Relaxed structures: Ba2TiSnO6

In Ba2TiSnO6, every Ti atom was replaced by Zr or Ru. Each began in the structure of Ba2TiSnO6, and the atoms and the lattice relaxed within its symmetry.

Ba2ZrSnO6 (P4/mmm), relaxed in PBE (VASP):
{"group": "P4/mmm", "cell": {"a": 5.939, "c": 4.231}, "sites": [["Ba", "2e", 0, 0.5, 0.5], ["O", "1b", 0, 0, 0.5], ["O", "1d", 0.5, 0.5, 0.5], ["O", "4j", 0.2493, 0.2493, 0], ["Sn", "1a", 0, 0, 0], ["Zr", "1c", 0.5, 0.5, 0]]}

Ba2RuSnO6 (P4/mmm), spin-polarized, relaxed in PBE (VASP):
{"group": "P4/mmm", "cell": {"a": 5.858, "c": 4.104}, "sites": [["Ba", "2e", 0, 0.5, 0.5], ["O", "1b", 0, 0, 0.5], ["O", "1d", 0.5, 0.5, 0.5], ["O", "4j", 0.2541, 0.2541, 0], ["Ru", "1c", 0.5, 0.5, 0], ["Sn", "1a", 0, 0, 0]]}

Ba2ZrSnO6 (P4/mmm), held on the lattice of Ba2TiSnO6, relaxed in PBE (VASP):
{"group": "P4/mmm", "cell": {"a": 5.803, "c": 4.126}, "sites": [["Ba", "2e", 0, 0.5, 0.5], ["O", "1b", 0, 0, 0.5], ["O", "1d", 0.5, 0.5, 0.5], ["O", "4j", 0.2489, 0.2489, 0], ["Sn", "1a", 0, 0, 0], ["Zr", "1c", 0.5, 0.5, 0]]}
